Computed properties of Sc6Zn2Cd3Si (Amm2)

Sc6Zn2Cd3Si was modelled from Sc6Zn5Si (Cmmm) by replacing 60% of the Zn by Cd in an ordered pattern.

How was it computed?
We optimised the atoms and lattice with plane-wave r2SCAN in our DFT code, keeping the symmetry. For comparison we relaxed it with the hybrid HSE06 (our DFT code), PBEsol (our DFT code) and the machine-learned potential MACE-MPA-0.

Computing times, on virtual CPUs of a shared AMD EPYC server
Method | k-points | One run
r2SCAN (our DFT code) | 8×8×5 | 3 min on 1 CPU
r2SCAN (VASP) | 8×8×5 | not given
PBEsol (our DFT code) | 8×8×5 | 1.9 min on 1 CPU
r2SCAN+D3(BJ) (our DFT code) | 8×8×5 | 1.7 min on 1 CPU
HSE06 (our DFT code) | 8×8×5 | 69 s on 16 CPUs
HISS (our DFT code) | 8×8×5 | 70 s on 16 CPUs
MACE-MPA-0 | n/a | under 1 s on 1 CPU
One run is the wall time to compute the 12-atom cell from scratch, at fixed geometry with those k-points, plus any analysis of its bands, orbitals and charges, which differs between methods.

HSE06 tends to make a metal's bands too wide and its moments too large, so a GGA is often nearer to measurement. The density of states is a broadened average over interpolated bands, and can be 20% or more from the value at the Fermi level itself.

Where are the atoms?
The crystal is orthorhombic (Amm2). Its primitive cell in POSCAR format:
Sc6Zn2Cd3Si
1.0
2.4023 -7.2857 0
2.4023 7.2857 0
0 0 6.8494
Si Sc Cd Zn
1 6 3 2
Direct
0.4984 0.5016 0.5
0.0006 0.9994 0.2671
0.0006 0.9994 0.7329
0.6629 0.3371 0.26
0.3356 0.6644 0.7513
0.3356 0.6644 0.2487
0.6629 0.3371 0.74
0.5005 0.4995 0
0.1661 0.8339 0
0.8243 0.1757 0.5
0.8333 0.1667 0
0.1793 0.8207 0.5

What does the calculation predict?
Formation energy (eV/atom): r2SCAN gives −0.406, HSE06 gives −0.394, PBEsol gives −0.398, MACE-MPA-0 gives −0.360
Volume per atom (Å³): r2SCAN gives 19.98, HSE06 gives 20.20, PBEsol gives 19.40, MACE-MPA-0 gives 20.25
Bulk modulus (GPa): MACE-MPA-0 gives 64
Density of states within 0.4 eV of E_F (states/eV per atom): r2SCAN gives 0.70, HSE06 gives 0.52, PBEsol gives 0.79

It has no band gap in r2SCAN, and the states at the Fermi level are mainly Sc d. It has none in HSE06 or HISS either.

What is known of its stability?
At 0 K, MACE-MPA-0 finds no imaginary vibration in a supercell of 24 atoms. Its r2SCAN energy of mixing from Sc6Zn5Si and Sc6Cd5Si in the Cmmm structure is +19 meV/atom.